Crystal record: Al4N3P (P3m1)

The starting structure is that of AlN (P6_3mc), with 1/4 of the N replaced by P in one ordered arrangement.

How was it computed?
The DFT code relaxed the cell in PBEsol, with the DFT code's soft PAW datasets, plane waves to 420 eV, Gaussian smearing of 0.1 eV. A copy was also relaxed with the machine-learned potential PET-MAD-S 1.6 and r2SCAN.

Computing times, on virtual CPUs of a shared Intel Xeon (Granite Rapids) server
Method | k-points | One run
PBEsol | 13×13×4 | 68 s on 1 CPU
r2SCAN | 13×13×4 | 54 s on 1 CPU
PET-MAD-S 1.6 | n/a | under 1 s on 1 CPU
One run is the wall time to compute the 8-atom cell from scratch, at fixed geometry with those k-points, plus any analysis of its bands, orbitals and charges, which differs between methods.

The density of states is a broadened average over interpolated bands, and can be 20% or more from the value at the Fermi level itself. The formation energy's elemental references include orthorhombic P.

Where are the atoms?
The crystal is trigonal (P3m1). Its primitive cell in extended XYZ format, in Å:
8
Lattice="1.6329 -2.8283 0 -3.2659 0 0 0 0 -10.8099" pbc="T T T"
N 0 -1.886 -6.323
N -1.633 -0.943 -8.753
N 0 -1.886 -0.367
Al 0 -1.886 -8.226
Al -1.633 -0.943 -5.804
Al 0 -1.886 -2.272
Al -1.633 -0.943 -10.654
P -1.633 -0.943 -3.435

What does the calculation predict?
Property | PBEsol | PET-MAD-S 1.6 | r2SCAN
Formation energy (eV/atom) | −1.011 | −1.182 | −1.140
Volume per atom (Å³) | 12.48 | 12.40 | 12.47
Bulk modulus (GPa) | 151 | 153 | n/a
Density of states at E_F (states/eV per atom) | 0.06 | n/a | 0.03
Shear modulus (GPa) | 72 | 80 | n/a
Highest phonon at Γ (cm⁻¹) | 744 | 774 | 780

It has no band gap in PBEsol.

What is known of its stability?
At 0 K, PBEsol finds no imaginary vibration at the zone centre.